Crystal record: Sn2Ge2HfSi3O16 (Pmm2)

This crystal was built from SnGeSi2O8 (Imm2; itself made from SiO2 by substitution) by replacing 25% of the Si by Hf in an ordered pattern.

The DFT code relaxed the cell in PBEsol, with the DFT code's soft PAW datasets, plane waves to 420 eV, Gaussian smearing of 0.02 eV. That geometry also served for the hybrid HSE06. A copy was also relaxed with the machine-learned potential SevenNet-l3i5.

Computing times, on virtual CPUs of a shared Intel Xeon (Granite Rapids) server
Method | k-points | One run
PBEsol | 4×3×3 | 2 min on 1 CPU
r2SCAN | 4×3×3 | 55 s on 1 CPU
HSE06 | 2×2×2 | 4.4 min on 1 CPU
SevenNet-l3i5 | n/a | 1.7 s on 1 CPU
One run is the wall time to compute the 24-atom cell from scratch, at fixed geometry with those k-points, plus any analysis of its bands, orbitals and charges, which differs between methods.

A machine-learned potential finds that this structure, once disturbed, distorts and gains at least 6 meV per atom.

data_Sn2Ge2HfSi3O16
_symmetry_space_group_name_H-M 'Pmm2'
_symmetry_Int_Tables_number 25
_cell_length_a 6.308
_cell_length_b 6.395
_cell_length_c 5.893
_cell_angle_alpha 90
_cell_angle_beta 90
_cell_angle_gamma 90
loop_
_atom_site_label
_atom_site_fract_x
_atom_site_fract_y
_atom_site_fract_z
O1 0 0.3075 0.0134
O2 0.5 0.1826 0.4913
O3 0.1914 0 0.7199
O4 0.3068 0.5 0.2261
O5 0.5 0.1871 0.0141
O6 0 0.2933 0.4776
O7 0.2043 0 0.2737
O8 0.3168 0.5 0.789
Hf1 0 0.5 0.7408
Si1 0.5 0 0.2552
Si2 0 0 0.4874
Si3 0.5 0.5 0.0094
Ge1 0.5 0 0.75
Ge2 0 0.5 0.2422
Sn1 0 0 0.0027
Sn2 0.5 0.5 0.5023

At 0 K, SevenNet-l3i5 finds it unstable, with imaginary vibration at the zone centre (down to 210i cm⁻¹).

Method | Band gap (eV) | Formation energy (eV/atom) | Volume per atom (Å³) | Harmonic-mean electron mass (m_e)
PBEsol | 2.10 | −2.226 | 9.91 | 0.297
HSE06 | 4.01 | n/a | n/a | n/a
SevenNet-l3i5 | n/a | −2.104 | 10.17 | n/a

In PBEsol the gap is direct in this ordered cell; the valence edge is mainly O p.